Relaxed structures: LuTa3O9

Biaxial strain was applied to LuTa3O9 in the (100) plane. Positive strain is tensile. Indices refer to the conventional cell of the ordered crystal (P21/m). The atoms and the rest of the lattice relaxed, so that the only stress is the imposed one.

LuTa3O9 (P21/m), relaxed in r2SCAN (VASP):
{"group": "P2_1/m", "cell": {"a": 5.205, "b": 7.421, "c": 8.229, "beta": 92.53}, "sites": [["Lu", "2e", 0.0331, 0.25, 0.4342], ["O", "2e", 0.1048, 0.25, 0.9771], ["O", "2e", 0.3273, 0.25, 0.6513], ["O", "2e", 0.4167, 0.25, 0.3128], ["O", "4f", 0.1439, 0.5672, 0.7828], ["O", "4f", 0.2558, 0.5457, 0.4668], ["O", "4f", 0.3291, 0.5587, 0.1185], ["Ta", "2a", 0, 0, 0], ["Ta", "4f", 0.4712, 0.0078, 0.6968]]}

LuTa3O9 (P21/m), relaxed in PBEsol (VASP):
{"group": "P2_1/m", "cell": {"a": 5.183, "b": 7.407, "c": 8.211, "beta": 92.54}, "sites": [["Lu", "2e", 0.0327, 0.25, 0.4333], ["O", "2e", 0.1057, 0.25, 0.9762], ["O", "2e", 0.3245, 0.25, 0.6504], ["O", "2e", 0.4169, 0.25, 0.3131], ["O", "4f", 0.1422, 0.5684, 0.7824], ["O", "4f", 0.2549, 0.5466, 0.4668], ["O", "4f", 0.3303, 0.5591, 0.1182], ["Ta", "2a", 0, 0, 0], ["Ta", "4f", 0.4702, 0.0079, 0.6959]]}

LuTa3O9 (P21/m), -0.75% biaxial strain in the (100) plane, relaxed in r2SCAN (VASP):
{"group": "P2_1/m", "cell": {"a": 5.232, "b": 7.366, "c": 8.168, "beta": 92.5}, "sites": [["Lu", "2e", 0.0325, 0.25, 0.4339], ["O", "2e", 0.1089, 0.25, 0.9764], ["O", "2e", 0.3254, 0.25, 0.6513], ["O", "2e", 0.4148, 0.25, 0.3109], ["O", "4f", 0.1437, 0.5678, 0.7823], ["O", "4f", 0.2568, 0.5467, 0.4663], ["O", "4f", 0.3284, 0.5607, 0.1173], ["Ta", "2a", 0, 0, 0], ["Ta", "4f", 0.4716, 0.0079, 0.6978]]}

LuTa3O9 (P21/m), -0.75% biaxial strain in the (100) plane, relaxed in PBEsol (VASP):
{"group": "P2_1/m", "cell": {"a": 5.21, "b": 7.351, "c": 8.149, "beta": 92.49}, "sites": [["Lu", "2e", 0.0322, 0.25, 0.4334], ["O", "2e", 0.1099, 0.25, 0.9754], ["O", "2e", 0.3226, 0.25, 0.6505], ["O", "2e", 0.4148, 0.25, 0.3111], ["O", "4f", 0.1421, 0.569, 0.7818], ["O", "4f", 0.256, 0.5476, 0.4663], ["O", "4f", 0.3294, 0.5611, 0.117], ["Ta", "2a", 0, 0, 0], ["Ta", "4f", 0.4707, 0.008, 0.697]]}

LuTa3O9 (P21/m), -1.5% biaxial strain in the (100) plane, relaxed in r2SCAN (VASP):
{"group": "P2_1/m", "cell": {"a": 5.259, "b": 7.31, "c": 8.106, "beta": 92.45}, "sites": [["Lu", "2e", 0.0318, 0.25, 0.4343], ["O", "2e", 0.1127, 0.25, 0.9756], ["O", "2e", 0.3237, 0.25, 0.6515], ["O", "2e", 0.4127, 0.25, 0.309], ["O", "4f", 0.1435, 0.5684, 0.7816], ["O", "4f", 0.258, 0.5477, 0.4658], ["O", "4f", 0.3276, 0.5625, 0.116], ["Ta", "2a", 0, 0, 0], ["Ta", "4f", 0.472, 0.008, 0.6989]]}

LuTa3O9 (P21/m), -1.5% biaxial strain in the (100) plane, relaxed in PBEsol (VASP):
{"group": "P2_1/m", "cell": {"a": 5.238, "b": 7.295, "c": 8.088, "beta": 92.44}, "sites": [["Lu", "2e", 0.0318, 0.25, 0.4337], ["O", "2e", 0.114, 0.25, 0.9746], ["O", "2e", 0.3208, 0.25, 0.6507], ["O", "2e", 0.4127, 0.25, 0.3091], ["O", "4f", 0.142, 0.5696, 0.7811], ["O", "4f", 0.2572, 0.5485, 0.4658], ["O", "4f", 0.3285, 0.5631, 0.1157], ["Ta", "2a", 0, 0, 0], ["Ta", "4f", 0.4711, 0.008, 0.6981]]}

LuTa3O9 (P21/m), -2.25% biaxial strain in the (100) plane, relaxed in r2SCAN (VASP):
{"group": "P2_1/m", "cell": {"a": 5.287, "b": 7.254, "c": 8.044, "beta": 92.39}, "sites": [["Lu", "2e", 0.0313, 0.25, 0.4352], ["O", "2e", 0.1164, 0.25, 0.9748], ["O", "2e", 0.3224, 0.25, 0.6517], ["O", "2e", 0.4104, 0.25, 0.3071], ["O", "4f", 0.1432, 0.5689, 0.7808], ["O", "4f", 0.2592, 0.5486, 0.4653], ["O", "4f", 0.3268, 0.5641, 0.1147], ["Ta", "2a", 0, 0, 0], ["Ta", "4f", 0.4723, 0.0079, 0.7001]]}

LuTa3O9 (P21/m), -2.25% biaxial strain in the (100) plane, relaxed in PBEsol (VASP):
{"group": "P2_1/m", "cell": {"a": 5.266, "b": 7.24, "c": 8.026, "beta": 92.38}, "sites": [["Lu", "2e", 0.0314, 0.25, 0.4342], ["O", "2e", 0.118, 0.25, 0.974], ["O", "2e", 0.3192, 0.25, 0.6509], ["O", "2e", 0.4104, 0.25, 0.3071], ["O", "4f", 0.1418, 0.57, 0.7804], ["O", "4f", 0.2585, 0.5495, 0.4653], ["O", "4f", 0.3275, 0.5649, 0.1145], ["Ta", "2a", 0, 0, 0], ["Ta", "4f", 0.4715, 0.0081, 0.6993]]}

LuTa3O9 (P21/m), -2.25% biaxial strain in the (100) plane, other dimensions held, relaxed in r2SCAN (VASP):
{"group": "P2_1/m", "cell": {"a": 5.205, "b": 7.254, "c": 8.044, "beta": 92.48}, "sites": [["Lu", "2e", 0.0312, 0.25, 0.4347], ["O", "2e", 0.1195, 0.25, 0.9745], ["O", "2e", 0.3192, 0.25, 0.6515], ["O", "2e", 0.4115, 0.25, 0.3059], ["O", "4f", 0.1394, 0.5695, 0.7802], ["O", "4f", 0.2575, 0.5485, 0.4648], ["O", "4f", 0.3308, 0.5667, 0.1129], ["Ta", "2a", 0, 0, 0], ["Ta", "4f", 0.4717, 0.0084, 0.7001]]}

LuTa3O9 (P21/m), -2.25% biaxial strain in the (100) plane, other dimensions held, relaxed in PBEsol (VASP):
{"group": "P2_1/m", "cell": {"a": 5.183, "b": 7.24, "c": 8.026, "beta": 92.49}, "sites": [["Lu", "2e", 0.0315, 0.25, 0.4341], ["O", "2e", 0.1211, 0.25, 0.9737], ["O", "2e", 0.3162, 0.25, 0.6509], ["O", "2e", 0.4114, 0.25, 0.3058], ["O", "4f", 0.1377, 0.5706, 0.7797], ["O", "4f", 0.2568, 0.5494, 0.4648], ["O", "4f", 0.3319, 0.5676, 0.1125], ["Ta", "2a", 0, 0, 0], ["Ta", "4f", 0.4708, 0.0085, 0.6993]]}
